Relaxed structures: FeCoPtNi

In FeCoPtNi, every Fe atom was replaced by Mn, Cu or W. Each began in the structure of FeCoPtNi, and the atoms and the lattice relaxed within its symmetry.

WCoPtNi (Pmmm), held on the lattice of FeCoPtNi, spin-polarized, relaxed in PBEsol (GPAW):
{"group": "Pmmm", "cell": {"a": 3.591, "b": 3.615, "c": 3.695}, "sites": [["Co", "1f", 0.5, 0.5, 0], ["Ni", "1d", 0.5, 0, 0.5], ["Pt", "1g", 0, 0.5, 0.5], ["W", "1a", 0, 0, 0]]}
